Crystal record: CoRhAgCu (P1)

CoRhAgCu was derived from Co2AgCu (Cm; itself made from Ag by substitution) by replacing 50% of the Co by Rh in an ordered pattern.

The geometry is from PBEsol (420 eV cutoff). Single-point runs followed with r2SCAN. Values from the machine-learned potential MACE-MPA-0 follow a separate relaxation.

Computing times, on virtual CPUs of a shared Intel Xeon (Granite Rapids) server
Method | k-points | One run
PBEsol | 9×9×8 | 2.7 min on 16 CPUs
r2SCAN | 9×9×8 | 3.9 min on 16 CPUs
MACE-MPA-0 | n/a | under 1 s on 1 CPU
One run is the wall time to compute the 8-atom cell from scratch, at fixed geometry with those k-points, plus any analysis of its bands, orbitals and charges, which differs between methods.

Bulk CoRhAgCu was computed with parallel spins. At its relaxed geometry under PBEsol, the lower of two antiparallel starts ends about 15 meV per magnetic atom higher, and no other order was tried.

data_CoRhAgCu
_symmetry_space_group_name_H-M 'P1'
_symmetry_Int_Tables_number 1
_cell_length_a 4.503
_cell_length_b 5.269
_cell_length_c 5.384
_cell_angle_alpha 60.95
_cell_angle_beta 74.13
_cell_angle_gamma 73.27
loop_
_atom_site_label
_atom_site_fract_x
_atom_site_fract_y
_atom_site_fract_z
Co1 0.7702 0.6359 0.8361
Rh1 0.7528 0.1468 0.841
Rh2 0.2599 0.859 0.6437
Co2 0.2396 0.3705 0.6465
Cu1 0.7412 0.1267 0.3747
Cu2 0.744 0.6288 0.3724
Ag1 0.2421 0.3672 0.145
Ag2 0.2503 0.8652 0.1406

At 0 K, MACE-MPA-0 finds no imaginary vibration in a supercell of 64 atoms. In PBEsol it is unstable against its elements.

Property | Method and value
Formation energy (eV/atom) | PBEsol gives 0.247, MACE-MPA-0 gives 0.225
Spin moment per atom (μB) | PBEsol gives 0.61, r2SCAN gives 0.70
Volume per atom (Å³) | PBEsol gives 13.19, MACE-MPA-0 gives 13.98
Bulk modulus (GPa) | MACE-MPA-0 gives 140

It has no band gap in PBEsol, and the states at the Fermi level are mainly Co d and Rh d.